Relaxed structures: SnGeO4

Biaxial strain was applied to SnGeO4 in the (001) plane. Positive strain is tensile. Indices refer to the conventional cell of the ordered crystal (P2/c). The atoms and the rest of the lattice relaxed, so that the only stress is the imposed one.

SnGeO4 (P2/c), -2% biaxial strain in the (001) plane, relaxed in PBE (VASP):
{"group": "P2/c", "cell": {"a": 4.526, "b": 5.49, "c": 5.143, "beta": 92.87}, "sites": [["Ge", "2e", 0, 0.1517, 0.75], ["O", "4g", 0.2206, 0.0998, 0.4379], ["O", "4g", 0.2557, 0.3817, 0.9046], ["Sn", "2f", 0.5, 0.3265, 0.25]]}

SnGeO4 (P2/c), -1% biaxial strain in the (001) plane, relaxed in PBE (VASP):
{"group": "P2/c", "cell": {"a": 4.572, "b": 5.546, "c": 5.102, "beta": 92.73}, "sites": [["Ge", "2e", 0, 0.1526, 0.75], ["O", "4g", 0.2199, 0.0995, 0.4378], ["O", "4g", 0.2562, 0.3813, 0.9043], ["Sn", "2f", 0.5, 0.3254, 0.25]]}

SnGeO4 (P2/c), +1% biaxial strain in the (001) plane, relaxed in PBE (VASP):
{"group": "P2/c", "cell": {"a": 4.664, "b": 5.658, "c": 5.023, "beta": 92.49}, "sites": [["Ge", "2e", 0, 0.1543, 0.75], ["O", "4g", 0.2183, 0.0992, 0.4378], ["O", "4g", 0.2574, 0.3802, 0.9039], ["Sn", "2f", 0.5, 0.3231, 0.25]]}

SnGeO4 (P2/c), +2% biaxial strain in the (001) plane, relaxed in PBE (VASP):
{"group": "P2/c", "cell": {"a": 4.71, "b": 5.715, "c": 4.986, "beta": 92.4}, "sites": [["Ge", "2e", 0, 0.1552, 0.75], ["O", "4g", 0.2175, 0.0992, 0.4378], ["O", "4g", 0.258, 0.3796, 0.9038], ["Sn", "2f", 0.5, 0.3217, 0.25]]}

SnGeO4 (P2/c), +2% biaxial strain in the (001) plane, other dimensions held, relaxed in PBE (VASP):
{"group": "P2/c", "cell": {"a": 4.71, "b": 5.715, "c": 5.06, "beta": 92.65}, "sites": [["Ge", "2e", 0, 0.153, 0.75], ["O", "4g", 0.2169, 0.1003, 0.4375], ["O", "4g", 0.2587, 0.3786, 0.904], ["Sn", "2f", 0.5, 0.3236, 0.25]]}
